Relaxed structures: Zr2NiPtGe2

In Zr2NiPtGe2, a fraction x of the Zr atoms was replaced by Hf. Every composition used one cell of 18 atoms with 6 of these sites, and the atoms and the lattice relaxed.

Zr2NiPtGe2 (P-4m2), relaxed in PBEsol:
{"group": "P-4m2", "cell": {"a": 4.215, "c": 18.106}, "sites": [["Ge", "2g", 0, 0.5, 0.0788], ["Ge", "2g", 0, 0.5, 0.4124], ["Ge", "2g", 0, 0.5, 0.7613], ["Ni", "1a", 0, 0, 0], ["Ni", "2f", 0.5, 0.5, 0.1583], ["Pt", "1c", 0.5, 0.5, 0.5], ["Pt", "2e", 0, 0, 0.325], ["Zr", "2g", 0, 0.5, 0.2361], ["Zr", "2g", 0, 0.5, 0.5876], ["Zr", "2g", 0, 0.5, 0.9207]]}
